Relaxed structures: AgInTe2

One point defect at a time was put into AgInTe2: In vacancy; Te vacancy (next to 3 Ag and 1 In). The perfect cell has 28 atoms. Its lattice was held, and the atoms relaxed.

A neutral Te vacancy (next to 3 Ag and 1 In) in AgInTe2 (R3m), 28-atom cell, relaxed in PBE (VASP):
{"group": "R3", "cell": {"a": 12.335, "c": 22.461}, "sites": [["Ag", "3a", 0, 0, 0.5564], ["Ag", "9b", 0.0512, 0.609, 0.8997], ["Ag", "9b", 0.1571, 0.4281, 0.5665], ["In", "3a", 0, 0, 0.1211], ["In", "9b", 0.054, 0.8139, 0.7412], ["In", "9b", 0.1355, 0.4225, 0.0746], ["Te", "3a", 0, 0, 0.6872], ["Te", "9b", 0.0456, 0.8078, 0.3571], ["Te", "9b", 0.0608, 0.8215, 0.8645], ["Te", "9b", 0.1356, 0.4307, 0.1978], ["Te", "9b", 0.1503, 0.4367, 0.6928]]}
